Relaxed structures: WMoCSi

The amount of N in strained WMoCSi was varied, by putting it in place of one C atom in cells of 32 and 16 atoms. In each cell the atoms and the lattice normal to the strained plane relaxed.

WMoCSi (Pmm2), under +0.5% of biaxial strain in the (100) plane (on the ordered crystal's own axes), relaxed in PBE (VASP):
{"group": "Pmm2", "cell": {"a": 2.934, "b": 3.075, "c": 5.801}, "sites": [["C", "1b", 0, 0.5, 0.5021], ["Mo", "1d", 0.5, 0.5, 0.2167], ["Si", "1a", 0, 0, 0.9879], ["W", "1c", 0.5, 0, 0.6266]]}

N substituting for C in WMoCSi (Pmm2), under +0.5% of biaxial strain in the (100) plane (on the ordered crystal's own axes), 12.5% N, relaxed in PBE (VASP):
{"group": "Fmm2", "cell": {"a": 11.712, "b": 12.3, "c": 11.602}, "sites": [["C", "4a", 0, 0, 0.8754], ["C", "8b", 0.25, 0.25, 0.3769], ["C", "8c", 0, 0.2499, 0.3756], ["C", "8d", 0.2498, 0, 0.8763], ["Mo", "8d", 0.1249, 0, 0.2332], ["Mo", "8d", 0.1251, 0, 0.7327], ["Mo", "16e", 0.1248, 0.25, 0.7332], ["N", "4a", 0, 0, 0.3758], ["Si", "8c", 0, 0.1252, 0.1187], ["Si", "8c", 0, 0.1253, 0.6189], ["Si", "16e", 0.2496, 0.125, 0.1193], ["W", "16e", 0.125, 0.1252, 0.9385], ["W", "16e", 0.1257, 0.125, 0.4384]]}

N substituting for C in WMoCSi (Pmm2), under +0.5% of biaxial strain in the (100) plane (on the ordered crystal's own axes), 25% N, relaxed in PBE (VASP):
{"group": "Fmm2", "cell": {"a": 6.15, "b": 11.69, "c": 11.602}, "sites": [["C", "4a", 0, 0, 0.0002], ["C", "8c", 0, 0.2489, 0.9978], ["Mo", "8c", 0, 0.1248, 0.6417], ["Mo", "8c", 0, 0.1248, 0.1426], ["N", "4a", 0, 0, 0.4995], ["Si", "8b", 0.25, 0.25, 0.2553], ["Si", "8d", 0.2498, 0, 0.7563], ["W", "16e", 0.2494, 0.1257, 0.9366]]}
